Relaxed structures: Pd2Ag5

One point defect at a time was put into Pd2Ag5: Pd vacancy; Pd-on-Ag antisite (site 1 of 3); Ag vacancy (site 3 of 3). The perfect cell has 28 atoms. Its lattice was held, and the atoms relaxed.

A neutral Pd vacancy in Pd2Ag5 (C2/m), 28-atom cell, relaxed in r2SCAN:
27
Lattice="-0.9398 4.0558 6.3101 -0.9398 -4.0558 6.3101 9.02 0 0.0255" pbc="T T T"
Ag 0.01 0 0.002
Ag 6.278 0 0.921
Ag 0.884 0 2.716
Ag 2.709 -2.004 3.593
Ag 7.201 0 3.618
Ag 2.709 2.004 3.593
Pd -0.013 -2.029 4.505
Pd 4.497 0 4.513
Pd -0.013 2.029 4.505
Ag 6.28 -2.035 5.427
Ag 1.781 0 5.417
Ag 6.28 2.035 5.427
Ag 3.562 -2.036 6.325
Ag 8.073 0 6.337
Ag 3.562 2.036 6.325
Ag 0.865 -2.039 7.227
Ag 5.357 0 7.239
Ag 0.865 2.039 7.227
Pd 7.164 -2.038 8.144
Pd 2.656 0 8.133
Pd 7.164 2.038 8.144
Ag 4.425 -2.05 9.029
Ag -0.058 0 9.024
Ag 4.425 2.05 9.029
Ag 6.271 0 9.925
Pd 3.528 0 10.821
Ag 0.841 0 11.742

A neutral Pd vacancy in Pd2Ag5 (C2/m), 28-atom cell, relaxed in PBEsol:
27
Lattice="-0.9297 4.0056 6.2401 -0.9297 -4.0056 6.2401 8.9293 0 0.0262" pbc="T T T"
Ag 0.008 0 0.001
Ag 6.217 0 0.911
Ag 0.879 0 2.683
Ag 2.68 -1.978 3.556
Ag 7.128 0 3.582
Ag 2.68 1.978 3.556
Pd -0.015 -2.003 4.452
Pd 4.449 0 4.462
Pd -0.015 2.003 4.452
Ag 6.216 -2.009 5.368
Ag 1.762 0 5.358
Ag 6.216 2.009 5.368
Ag 3.527 -2.012 6.257
Ag 7.994 0 6.269
Ag 3.527 2.012 6.257
Ag 0.86 -2.015 7.147
Ag 0.86 2.015 7.147
Ag 5.305 0 7.158
Pd 2.631 0 8.046
Pd 7.095 -2.013 8.057
Pd 7.095 2.013 8.057
Ag 4.383 -2.025 8.927
Ag -0.054 0 8.923
Ag 4.383 2.025 8.927
Ag 6.206 0 9.817
Pd 3.494 0 10.697
Ag 0.834 0 11.611

A neutral Pd-on-Ag antisite (site 1 of 3) in Pd2Ag5 (C2/m), 28-atom cell, relaxed in r2SCAN:
{"group": "C2/m", "cell": {"a": 12.759, "b": 8.112, "c": 9.02, "beta": 98.31}, "sites": [["Ag", "2b", 0, 0.5, 0], ["Ag", "4h", 0, 0.2496, 0.5], ["Ag", "4i", 0.0715, 0, 0.7163], ["Ag", "4i", 0.0721, 0.5, 0.7148], ["Ag", "4i", 0.2135, 0, 0.1403], ["Ag", "4i", 0.214, 0.5, 0.1415], ["Ag", "8j", 0.0706, 0.2479, 0.2126], ["Ag", "8j", 0.2153, 0.2503, 0.642], ["Pd", "2a", 0, 0, 0], ["Pd", "4i", 0.1427, 0.5, 0.4277], ["Pd", "4i", 0.1437, 0, 0.4302], ["Pd", "8j", 0.1435, 0.2494, 0.9291]]}

A neutral Pd-on-Ag antisite (site 1 of 3) in Pd2Ag5 (C2/m), 28-atom cell, relaxed in PBEsol:
{"group": "C2/m", "cell": {"a": 12.618, "b": 8.011, "c": 8.929, "beta": 98.31}, "sites": [["Ag", "2b", 0, 0.5, 0], ["Ag", "4h", 0, 0.2497, 0.5], ["Ag", "4i", 0.0715, 0, 0.716], ["Ag", "4i", 0.072, 0.5, 0.7149], ["Ag", "4i", 0.2136, 0, 0.1406], ["Ag", "4i", 0.2139, 0.5, 0.1417], ["Ag", "8j", 0.0707, 0.2482, 0.2129], ["Ag", "8j", 0.2151, 0.2502, 0.6422], ["Pd", "2a", 0, 0, 0], ["Pd", "4i", 0.1429, 0.5, 0.428], ["Pd", "4i", 0.1438, 0, 0.4301], ["Pd", "8j", 0.1435, 0.249, 0.9293]]}

A neutral Ag vacancy (site 3 of 3) in Pd2Ag5 (C2/m), 28-atom cell, relaxed in r2SCAN:
27
Lattice="-0.9398 4.0558 6.3101 -0.9398 -4.0558 6.3101 9.02 0 0.0255" pbc="T T T"
Ag 0.012 0 0.022
Ag 6.288 0 0.909
Pd 3.586 0 1.807
Ag 0.887 0 2.777
Ag 2.678 -1.988 3.632
Ag 7.214 0 3.608
Ag 2.678 1.988 3.632
Pd -0.027 -2.036 4.509
Pd 4.48 0 4.503
Pd -0.027 2.036 4.509
Ag 6.281 -2.023 5.427
Ag 6.281 2.023 5.427
Ag 3.538 -1.964 6.306
Ag -0.878 0 6.275
Ag 3.538 1.964 6.306
Ag 0.876 -1.996 7.198
Ag 5.381 0 7.229
Ag 0.876 1.996 7.198
Pd 7.185 -2.025 8.138
Pd 7.185 2.025 8.138
Pd 2.656 0 8.151
Ag 4.432 -2.027 9.033
Ag -0.059 0 9.024
Ag 4.432 2.027 9.033
Ag 6.267 0 9.935
Pd 3.518 0 10.836
Ag 0.835 0 11.728

A neutral Ag vacancy (site 3 of 3) in Pd2Ag5 (C2/m), 28-atom cell, relaxed in PBEsol:
27
Lattice="-0.9297 4.0056 6.2401 -0.9297 -4.0056 6.2401 8.9293 0 0.0262" pbc="T T T"
Ag 0.012 0 0.019
Ag 6.228 0 0.9
Pd 3.551 0 1.79
Ag 0.88 0 2.738
Ag 2.65 -1.966 3.593
Ag 7.139 0 3.573
Ag 2.65 1.966 3.593
Pd -0.024 -2.006 4.457
Pd 4.432 0 4.454
Pd -0.024 2.006 4.457
Ag 6.217 -1.999 5.368
Ag 6.217 1.999 5.368
Ag 3.504 -1.945 6.238
Ag -0.874 0 6.209
Ag 3.504 1.945 6.238
Ag 0.868 -1.971 7.119
Ag 5.327 0 7.149
Ag 0.868 1.971 7.119
Pd 7.114 -2 8.051
Pd 2.63 0 8.06
Pd 7.114 2 8.051
Ag 4.392 -2.001 8.932
Ag -0.056 0 8.923
Ag 4.392 2.001 8.932
Ag 6.204 0 9.828
Pd 3.483 0 10.713
Ag 0.826 0 11.598
